Relaxed structures: HfPtVS6

The V and Pt atoms of HfPtVS6 were arranged in different patterns on the sites that they share. All patterns used one cell of 18 atoms with 4 of these sites, and the atoms and the lattice relaxed.

HfPtVS6 (P-31c), spin-polarized, relaxed in rev-vdW-DF2 (VASP):
{"group": "P-31c", "cell": {"a": 5.938, "c": 11.558}, "sites": [["Hf", "2a", 0, 0, 0.25], ["Pt", "2d", "1/3", "2/3", 0.75], ["S", "12i", 0.0054, 0.3537, 0.3739], ["V", "2c", "1/3", "2/3", 0.25]]}

HfPtVS6 (P-31m), spin-polarized, relaxed in rev-vdW-DF2 (VASP):
{"group": "P-31m", "cell": {"a": 5.947, "c": 11.542}, "sites": [["Hf", "1a", 0, 0, 0], ["Hf", "1b", 0, 0, 0.5], ["Pt", "2d", "1/3", "2/3", 0.5], ["S", "6k", 0, 0.3491, 0.1227], ["S", "6k", 0, 0.3512, 0.6245], ["V", "2c", "1/3", "2/3", 0]]}
